Magnetic moments of Ba2SrVO5 (I4/mcm)

The starting structure is that of Ba3TiO5 (I4/mcm), with Ti replaced by V, and the Ba on one of its sites replaced by Sr.

Method
VASP relaxed the atoms and the lattice in PBE+U, with PBE PAW potentials (O, V_pv, Sr_sv, Ba_sv_GW), a 520 eV cutoff, Gaussian smearing of 0.05 eV, U = 3.25 eV on V d and 4×4×4 k-points along the computed cell's own vectors. r2SCAN was run once at that geometry, with no U, from the same starting spins. The spins are collinear and spin–orbit coupling is left out, so no moment has an orbital part. An atom's moment is the part within a sphere round it, so the atoms' moments needn't add up to the cell's. In a test, such moments on V to Ni lay typically 0.2 to 0.4 μB from measured ordered moments. In a test, a search of spin orders like the one below ended with antiparallel spins for three in four known antiferromagnets, and with parallel ones for seven in eight ferromagnets.

Computing times, on virtual CPUs of a shared Intel Xeon server
Method | k-points | Work | Runs | Total CPU time
PBE+U (VASP) | 4×4×4 | 1 cell of 18 atoms, relaxed | 5 | 97 min
r2SCAN (VASP) | 4×4×4 | 1 cell of 18 atoms, fixed geometry | 1 | 61 min
A total includes any relaxation, mostly from another method's geometry, and further runs for band edges, spin states, other properties or references, whose cells and meshes can differ.

A machine-learned potential finds that the relaxed structure, once disturbed, distorts and gains about 34 meV per atom or more. The PBE+U formation energy is against the pure elements, each relaxed by the same method but with no U on V. It includes the fitted corrections of Wang et al. (2021) that the Materials Project uses: −0.687 eV for each O and −1.700 eV for each V. In a test on known compounds, such values lay typically 0.05 eV per atom from measured enthalpies, and over 0.18 in one case of ten. It doesn't show whether the crystal is stable against other compounds.

Structure
The crystal is tetragonal (I4/mcm). Its 18-atom cell in JSON:
{"lattice_angstrom": [[-3.6301, 3.6301, 5.898], [3.6301, -3.6301, 5.898], [3.6301, 3.6301, -5.898]], "species": ["O", "O", "O", "O", "O", "O", "O", "O", "O", "O", "V", "V", "Sr", "Sr", "Ba", "Ba", "Ba", "Ba"], "fractional": [[0.8035, 0.3035, 0.7873], [0.1965, 0.6965, 0.2127], [0.5162, 0.0162, 0.2127], [0.3035, 0.5162, 0.5], [0.9838, 0.1965, 0.5], [0.4838, 0.9838, 0.7873], [0.6965, 0.4838, 0.5], [0.0162, 0.8035, 0.5], [0.0, 0.0, 0.0], [0.5, 0.5, 0.0], [0.75, 0.25, 0.5], [0.25, 0.75, 0.5], [0.25, 0.25, 0.0], [0.75, 0.75, 0.0], [0.1797, 0.6797, 0.8594], [0.8203, 0.3203, 0.1406], [0.6797, 0.8203, 0.5], [0.3203, 0.1797, 0.5]]}

Spin moments in μB, in the same order of atoms:
PBE+U: 0.00 0.00 0.00 0.00 0.00 0.00 0.00 0.00 0.00 0.00 0.95 −0.95 0.00 0.00 0.00 0.00 0.00 0.00
r2SCAN: 0.00 0.00 0.00 0.00 0.00 0.00 0.00 0.00 0.00 0.00 0.90 −0.90 0.00 0.00 0.00 0.00 0.00 0.00

Results
Property | Method and value
Net spin moment of the 18-atom cell | PBE+U gives 0.00 μB, r2SCAN gives 0.00 μB
Formation energy | PBE+U gives −2.886 eV/atom
Volume | PBE+U gives 17.27 Å³ per atom

In PBE+U the state given has antiparallel spins that cancel, and a gap at the computed k-points. Its spins started with sizes of 3 μB on V. The crystal was first relaxed from a start with parallel spins, and one other pattern of signs was then tried at that geometry. That lay 2 meV per atom of V below the first state, so it was relaxed in its turn and is the one given. The first had parallel spins, with a net moment of 2.00 μB for this cell. So small a difference leaves the true order open. The relaxation kept the symmetry of the atoms and their starting spins. Any distortions of under 0.02 Å were then averaged out.